Relaxed structures: ScPt7

One point defect at a time was put into ScPt7: Pt vacancy (next to 12 Pt); Sc-on-Pt antisite (next to 12 Pt). The perfect cell has 32 atoms. Its lattice was held, and the atoms relaxed.

ScPt7 (Fm-3m), relaxed in r2SCAN+SOC:
{"group": "Fm-3m", "cell": {"a": 7.92}, "sites": [["Pt", "4b", 0, 0, 0.5], ["Pt", "24d", 0, 0.25, 0.25], ["Sc", "4a", 0, 0, 0]]}

A neutral Pt vacancy (next to 12 Pt) in ScPt7 (Fm-3m), 32-atom cell, relaxed in r2SCAN:
{"group": "Pm-3m", "cell": {"a": 7.922}, "sites": [["Pt", "3d", 0, 0, 0.5], ["Pt", "12i", 0, 0.2516, 0.2516], ["Pt", "12j", 0.2548, 0.2548, 0.5], ["Sc", "1a", 0, 0, 0], ["Sc", "3c", 0, 0.5, 0.5]]}

A neutral Pt vacancy (next to 12 Pt) in ScPt7 (Fm-3m), 32-atom cell, relaxed in PBEsol:
{"group": "Pm-3m", "cell": {"a": 7.872}, "sites": [["Pt", "3d", 0, 0, 0.5], ["Pt", "12i", 0, 0.2515, 0.2515], ["Pt", "12j", 0.2544, 0.2544, 0.5], ["Sc", "1a", 0, 0, 0], ["Sc", "3c", 0, 0.5, 0.5]]}

A neutral Pt vacancy (next to 12 Pt) in ScPt7 (Fm-3m), 32-atom cell, relaxed in r2SCAN+SOC:
{"group": "Pm-3m", "cell": {"a": 7.92}, "sites": [["Pt", "3d", 0, 0, 0.5], ["Pt", "12i", 0, 0.2516, 0.2516], ["Pt", "12j", 0.2545, 0.2545, 0.5], ["Sc", "1a", 0, 0, 0], ["Sc", "3c", 0, 0.5, 0.5]]}

A neutral Sc-on-Pt antisite (next to 12 Pt) in ScPt7 (Fm-3m), 32-atom cell, relaxed in r2SCAN:
{"group": "Pm-3m", "cell": {"a": 7.922}, "sites": [["Pt", "3d", 0, 0, 0.5], ["Pt", "12i", 0, 0.2503, 0.2503], ["Pt", "12j", 0.2509, 0.2509, 0.5], ["Sc", "1a", 0, 0, 0], ["Sc", "1b", 0.5, 0.5, 0.5], ["Sc", "3c", 0, 0.5, 0.5]]}

A neutral Sc-on-Pt antisite (next to 12 Pt) in ScPt7 (Fm-3m), 32-atom cell, relaxed in PBEsol:
{"group": "Pm-3m", "cell": {"a": 7.872}, "sites": [["Pt", "3d", 0, 0, 0.5], ["Pt", "12i", 0, 0.2502, 0.2502], ["Pt", "12j", 0.2508, 0.2508, 0.5], ["Sc", "1a", 0, 0, 0], ["Sc", "1b", 0.5, 0.5, 0.5], ["Sc", "3c", 0, 0.5, 0.5]]}

A neutral Sc-on-Pt antisite (next to 12 Pt) in ScPt7 (Fm-3m), 32-atom cell, relaxed in r2SCAN+SOC:
{"group": "Pm-3m", "cell": {"a": 7.92}, "sites": [["Pt", "3d", 0, 0, 0.5], ["Pt", "12i", 0, 0.2504, 0.2504], ["Pt", "12j", 0.2506, 0.2506, 0.5], ["Sc", "1a", 0, 0, 0], ["Sc", "1b", 0.5, 0.5, 0.5], ["Sc", "3c", 0, 0.5, 0.5]]}
